Computed properties of CoPt3Ni4 (P4/mmm)

The starting structure is a calculated one from the Alexandria database (agm005982106).

How was it computed?
Structure relaxed by r2SCAN in our DFT code. Also run on that structure: v2-sregTM (VASP). Relaxed separately: PBEsol (our DFT code) and the machine-learned potential SevenNet-l3i5.

Computing times, on virtual CPUs of a shared AMD EPYC server
Method | k-points | One run
r2SCAN (our DFT code) | 15×15×3 | 1.9 min on 4 CPUs
PBEsol (our DFT code) | 15×15×3 | 48 s on 2 CPUs
v2-sregTM (VASP) | 15×15×3 | not given
r2SCAN+rVV10 (our DFT code) | 15×15×3 | 2.9 min on 2 CPUs
SevenNet-l3i5 | n/a | under 1 s on 1 CPU
PBEsol+DMFT (w2dynamics) | 14×14×2 | not given
One run is the wall time to compute the 8-atom cell from scratch, at fixed geometry with those k-points, plus any analysis of its bands, orbitals and charges, which differs between methods. DMFT's k-points and times are for primitive cells, which can have fewer atoms, and one run covers its bands and all the iterations of its loop.

r2SCAN tends to overstate a metal's moments. v2-sregTM is a simplified and regularised form of Tao and Mo's meta-GGA. The density of states is a broadened average over interpolated bands, and can be 20% or more from the value at the Fermi level itself. Bulk CoPt3Ni4 was computed with parallel spins. At its relaxed geometry under PBEsol, one antiparallel start ends within 15 meV per magnetic atom, so the true order is left open.

What does the calculation predict?
Formation energy (eV/atom): r2SCAN gives −0.076, PBEsol gives −0.041, SevenNet-l3i5 gives −0.062
Bulk modulus (GPa): PBEsol gives 247, SevenNet-l3i5 gives 218
Density of states within 0.4 eV of E_F (states/eV per atom): r2SCAN gives 1.07, PBEsol gives 1.41, v2-sregTM gives 1.20
Shear modulus (GPa): PBEsol gives 104, SevenNet-l3i5 gives 75

What is known of its stability?
At 0 K, PBEsol finds no imaginary vibration at the zone centre.

Where are the atoms?
The crystal is tetragonal (P4/mmm). Its primitive cell in fractional coordinates:
a, b, c = 2.681, 2.681, 13.948 Å; α, β, γ = 90°, 90°, 90°
Co 0 0 0
Ni 0.5 0.5 0.1096
Ni 0.5 0.5 0.8904
Ni 0.5 0.5 0.3702
Ni 0.5 0.5 0.6298
Pt 0 0 0.5
Pt 0 0 0.2412
Pt 0 0 0.7588